Relaxed structures: KScHf2O6

Hydrostatic pressure was applied to KScHf2O6. The atoms and the lattice relaxed at each pressure.

KScHf2O6 (Amm2), at 2.5 GPa, relaxed in r2SCAN (VASP):
{"group": "Amm2", "cell": {"a": 8.107, "b": 5.633, "c": 5.873}, "sites": [["Hf", "4c", 0.2512, 0, 0.5], ["K", "2b", 0.5, 0, 0.9966], ["O", "2a", 0, 0, 0.5389], ["O", "2b", 0.5, 0, 0.5056], ["O", "8f", 0.214, 0.2289, 0.7855], ["Sc", "2a", 0, 0, 0.8746]]}

KScHf2O6 (Amm2), at 2.5 GPa, relaxed in PBEsol (VASP):
{"group": "Amm2", "cell": {"a": 8.101, "b": 5.615, "c": 5.857}, "sites": [["Hf", "4c", 0.251, 0, 0.5003], ["K", "2b", 0.5, 0, 0.9945], ["O", "2a", 0, 0, 0.5384], ["O", "2b", 0.5, 0, 0.5057], ["O", "8f", 0.2131, 0.2278, 0.7863], ["Sc", "2a", 0, 0, 0.8733]]}

KScHf2O6 (Amm2), at 5 GPa, relaxed in r2SCAN (VASP):
{"group": "Amm2", "cell": {"a": 8.079, "b": 5.608, "c": 5.831}, "sites": [["Hf", "4c", 0.2514, 0, 0.5], ["K", "2b", 0.5, 0, 0.9974], ["O", "2a", 0, 0, 0.5382], ["O", "2b", 0.5, 0, 0.5054], ["O", "8f", 0.2138, 0.2288, 0.7849], ["Sc", "2a", 0, 0, 0.8772]]}

KScHf2O6 (Amm2), at 5 GPa, relaxed in PBEsol (VASP):
{"group": "Amm2", "cell": {"a": 8.073, "b": 5.591, "c": 5.813}, "sites": [["Hf", "4c", 0.2512, 0, 0.5002], ["K", "2b", 0.5, 0, 0.9954], ["O", "2a", 0, 0, 0.5377], ["O", "2b", 0.5, 0, 0.5054], ["O", "8f", 0.2129, 0.2276, 0.7857], ["Sc", "2a", 0, 0, 0.8759]]}

KScHf2O6 (Amm2), at 10 GPa, relaxed in r2SCAN (VASP):
{"group": "Amm2", "cell": {"a": 8.027, "b": 5.564, "c": 5.756}, "sites": [["Hf", "4c", 0.2516, 0, 0.4998], ["K", "2b", 0.5, 0, 0.9985], ["O", "2a", 0, 0, 0.5371], ["O", "2b", 0.5, 0, 0.5053], ["O", "8f", 0.2134, 0.2285, 0.7838], ["Sc", "2a", 0, 0, 0.882]]}

KScHf2O6 (Amm2), at 10 GPa, relaxed in PBEsol (VASP):
{"group": "Amm2", "cell": {"a": 8.02, "b": 5.547, "c": 5.734}, "sites": [["Hf", "4c", 0.2514, 0, 0.4998], ["K", "2b", 0.5, 0, 0.9966], ["O", "2a", 0, 0, 0.5364], ["O", "2b", 0.5, 0, 0.5051], ["O", "8f", 0.2125, 0.2271, 0.7848], ["Sc", "2a", 0, 0, 0.8809]]}
